Relaxed structures: SrCu2Sb2

In SrCu2Sb2, one Cu atom in 12 (5-fold site) was replaced by Pd or Ag. All runs used one cell of 30 atoms, in which the atoms and the lattice relaxed.

SrCu2Sb2 (Cmme), relaxed in PBE (VASP):
{"group": "Cmme", "cell": {"a": 6.497, "b": 6.513, "c": 10.873}, "sites": [["Cu", "4a", 0.25, 0, 0], ["Cu", "4g", 0, 0.25, 0.3664], ["Sb", "4b", 0.25, 0, 0.5], ["Sb", "4g", 0, 0.25, 0.1289], ["Sr", "4g", 0, 0.25, 0.7624]]}

Pd substituting for Cu (5-fold site) in SrCu2Sb2 (Cmme), 1 in 12, relaxed in PBE (VASP):
{"group": "Cmm2", "cell": {"a": 6.502, "b": 19.529, "c": 10.911}, "sites": [["Cu", "2b", 0, 0.5, 0.3659], ["Cu", "4c", 0.25, 0.25, 0.9995], ["Cu", "4e", 0, 0.1674, 0.3659], ["Cu", "4e", 0, 0.3338, 0.6332], ["Cu", "8f", 0.2481, 0.4157, 0.0014], ["Pd", "2a", 0, 0, 0.6314], ["Sb", "2a", 0, 0, 0.877], ["Sb", "2b", 0, 0.5, 0.1292], ["Sb", "4c", 0.25, 0.25, 0.5008], ["Sb", "4e", 0, 0.1672, 0.1293], ["Sb", "4e", 0, 0.3333, 0.8703], ["Sb", "8f", 0.2493, 0.4158, 0.498], ["Sr", "2a", 0, 0, 0.2382], ["Sr", "2b", 0, 0.5, 0.7628], ["Sr", "4e", 0, 0.1655, 0.7625], ["Sr", "4e", 0, 0.3332, 0.2376]]}

Ag substituting for Cu (5-fold site) in SrCu2Sb2 (Cmme), 1 in 12, relaxed in PBE (VASP):
{"group": "Cmm2", "cell": {"a": 6.511, "b": 19.594, "c": 10.978}, "sites": [["Ag", "2a", 0, 0, 0.6449], ["Cu", "2b", 0, 0.5, 0.365], ["Cu", "4c", 0.25, 0.25, 0.9986], ["Cu", "4e", 0, 0.1679, 0.364], ["Cu", "4e", 0, 0.3333, 0.632], ["Cu", "8f", 0.2379, 0.413, 0.003], ["Sb", "2a", 0, 0, 0.8909], ["Sb", "2b", 0, 0.5, 0.1302], ["Sb", "4c", 0.25, 0.25, 0.4991], ["Sb", "4e", 0, 0.1674, 0.1284], ["Sb", "4e", 0, 0.3319, 0.8675], ["Sb", "8f", 0.2452, 0.4146, 0.4943], ["Sr", "2a", 0, 0, 0.2335], ["Sr", "2b", 0, 0.5, 0.7661], ["Sr", "4e", 0, 0.166, 0.7633], ["Sr", "4e", 0, 0.3326, 0.2372]]}
